Relaxed structures: SnSiO4

One point defect at a time was put into SnSiO4: Si vacancy; Sn-on-Si antisite; Sn vacancy. The perfect cell has 24 atoms. Its lattice was held, and the atoms relaxed.

A neutral Si vacancy in SnSiO4 (P-421m), 24-atom cell, spin-polarized, relaxed in PBE (VASP):
23
Lattice="-4.5253 4.5253 0 -4.5253 -4.5253 0 4.5253 0 5.9747" pbc="T T T"
O -5.925 -0.863 0.496
O -7.651 0.863 0.496
O -1.327 -0.936 0.552
O -3.198 0.936 0.552
Si -4.525 2.263 0.732
O -5.337 1.451 2.1
O -3.714 3.074 2.1
O -3.645 -1.382 2.209
Sn -6.788 0 2.159
Sn -2.263 0 2.182
O -0.881 1.382 2.209
Sn 0 2.263 3.752
Sn 0 -2.263 3.928
O -1.433 -0.83 3.944
O -3.092 0.83 3.944
O 1.436 0.826 3.865
O -1.436 3.699 3.865
Si -2.263 0 5.238
Si 2.263 0 5.218
O -1.05 -3.313 5.314
O 1.05 -1.213 5.314
O -0.909 1.354 5.427
O 0.909 3.172 5.427

A neutral Sn-on-Si antisite in SnSiO4 (P-421m), 24-atom cell, relaxed in PBE (VASP):
24
Lattice="-4.5253 4.5253 0 -4.5253 -4.5253 0 4.5253 0 5.9747" pbc="T T T"
O -1.357 -0.905 0.588
O -5.942 -0.846 0.574
O -7.634 0.846 0.574
O -3.168 0.905 0.588
Sn -4.525 -2.263 0.677
Si -4.525 2.263 0.682
O -5.347 1.441 2.039
O -3.704 3.084 2.039
Sn -6.788 0 2.212
Sn -2.263 0 2.21
O -3.654 -1.391 2.272
O -0.872 1.391 2.272
Sn 0 -2.263 3.715
O -1.437 -0.825 3.941
O -3.088 0.825 3.941
O 1.431 0.832 3.871
Sn 0 2.263 3.877
O -1.431 3.694 3.871
O -1.003 -3.266 5.197
O 1.003 -1.26 5.197
Si 2.263 0 5.24
Si -2.263 0 5.275
O -0.914 1.348 5.422
O 0.914 3.177 5.422

A neutral Sn vacancy in SnSiO4 (P-421m), 24-atom cell, spin-polarized, relaxed in PBE (VASP):
23
Lattice="-4.5253 4.5253 0 -4.5253 -4.5253 0 4.5253 0 5.9747" pbc="T T T"
O -5.883 -0.905 0.549
O -7.693 0.905 0.549
O -1.341 -0.921 0.587
O -3.184 0.921 0.587
Si -4.525 2.263 0.609
Si -4.525 -2.263 0.697
O -3.716 -1.453 1.961
O -0.809 1.453 1.961
O -5.345 1.443 2.059
O -3.706 3.082 2.059
Sn -6.788 0 2.217
Sn -2.263 0 2.236
Sn 0 -2.263 3.774
O -1.44 -0.823 3.92
O -3.085 0.823 3.92
O 1.478 0.785 3.964
O -1.478 3.74 3.964
Si -2.263 0 5.258
Si 2.263 0 5.306
O -0.908 -3.171 5.397
O 0.908 -1.354 5.397
O -3.572 -1.309 5.467
O -0.953 1.309 5.467
